Relaxed structures: Ni3Ga4

Shear strain was applied to Ni3Ga4 between [010] and [100]. The strain is the decrease of the right angle between them, in hundredths of a radian. Only the atoms relaxed in the strained cells.

Ni3Ga4 (C2/m), +1.5% shear strain between [010] and [100], relaxed in PBEsol (VASP):
{"group": "P-1", "cell": {"a": 3.768, "b": 4.772, "c": 5.982, "alpha": 105.76, "beta": 107.5, "gamma": 90.24}, "sites": [["Ga", "2i", 0.1755, 0.8042, 0.3411], ["Ga", "2i", 0.4215, 0.6885, 0.8474], ["Ni", "1a", 0, 0, 0], ["Ni", "2i", 0.2119, 0.3289, 0.4249]]}

Ni3Ga4 (C2/m), +3% shear strain between [010] and [100], relaxed in PBEsol (VASP):
{"group": "P-1", "cell": {"a": 3.769, "b": 4.772, "c": 5.955, "alpha": 105.75, "beta": 106.72, "gamma": 90.49}, "sites": [["Ga", "2i", 0.1803, 0.8042, 0.3409], ["Ga", "2i", 0.4193, 0.6882, 0.8475], ["Ni", "1a", 0, 0, 0], ["Ni", "2i", 0.2114, 0.3289, 0.425]]}

Ni3Ga4 (C2/m), +4.5% shear strain between [010] and [100], relaxed in PBEsol (VASP):
{"group": "P-1", "cell": {"a": 3.769, "b": 4.772, "c": 5.929, "alpha": 105.74, "beta": 105.94, "gamma": 90.73}, "sites": [["Ga", "2i", 0.1852, 0.8043, 0.3408], ["Ga", "2i", 0.4171, 0.6875, 0.8477], ["Ni", "1a", 0, 0, 0], ["Ni", "2i", 0.2109, 0.3288, 0.425]]}
